Relaxed structures: Pt3Al

The amount of Sn in Pt3Al was varied, by putting it in place of one Al atom in cells of 32 and 16 atoms. In each cell the atoms and the lattice relaxed.

Sn substituting for Al in Pt3Al (P4/mbm), 12.5% Sn, relaxed in PBEsol (VASP):
32
Lattice="-5.4891 5.4891 0 -5.4894 -5.4894 0 5.4893 0.0001 7.825" pbc="T T T"
Al -5.489 -2.745 1.946
Pt -2.745 -2.693 1.956
Sn -8.234 0 1.956
Pt -5.437 0 1.956
Al -2.745 0 1.956
Pt -0.052 0 1.956
Al -5.489 2.744 1.966
Pt -2.744 2.693 1.956
Pt -1.247 -1.498 3.931
Pt -3.976 -1.231 3.923
Pt -1.514 1.231 3.923
Pt -4.243 1.498 3.931
Pt 1.221 1.524 3.928
Pt -1.221 3.965 3.928
Pt -1.474 -4.218 3.96
Pt 1.473 -1.271 3.96
Pt -2.762 -2.745 5.869
Al 0 -2.745 5.869
Pt -5.489 -0.017 5.869
Al -2.745 0 5.872
Pt 0 0.017 5.869
Al 2.745 0 5.866
Pt -2.727 2.745 5.869
Al 0 2.745 5.869
Pt -1.247 -3.991 7.806
Pt 1.247 -1.498 7.806
Pt -1.474 -1.271 7.777
Pt 3.976 -1.231 7.815
Pt 1.513 1.231 7.815
Pt -4.015 1.271 7.777
Pt -1.221 1.524 7.809
Pt 1.221 3.966 7.809

Sn substituting for Al in Pt3Al (P4/mbm), 25% Sn, relaxed in PBEsol (VASP):
16
Lattice="5.528 0.0004 0 0.0004 5.528 0 0 0 7.8127" pbc="T T T"
Pt 0 0 1.953
Sn 2.764 0 1.952
Al 0 2.764 1.951
Pt 2.764 2.764 1.953
Pt 1.301 1.463 3.947
Pt 4.227 4.066 3.947
Pt 4.1 1.336 3.956
Pt 1.429 4.192 3.956
Pt 0 0 5.859
Al 2.764 0 5.862
Al 0 2.764 5.861
Pt 2.764 2.764 5.859
Pt 1.425 1.339 7.763
Pt 4.224 1.46 7.771
Pt 1.305 4.069 7.771
Pt 4.103 4.189 7.763
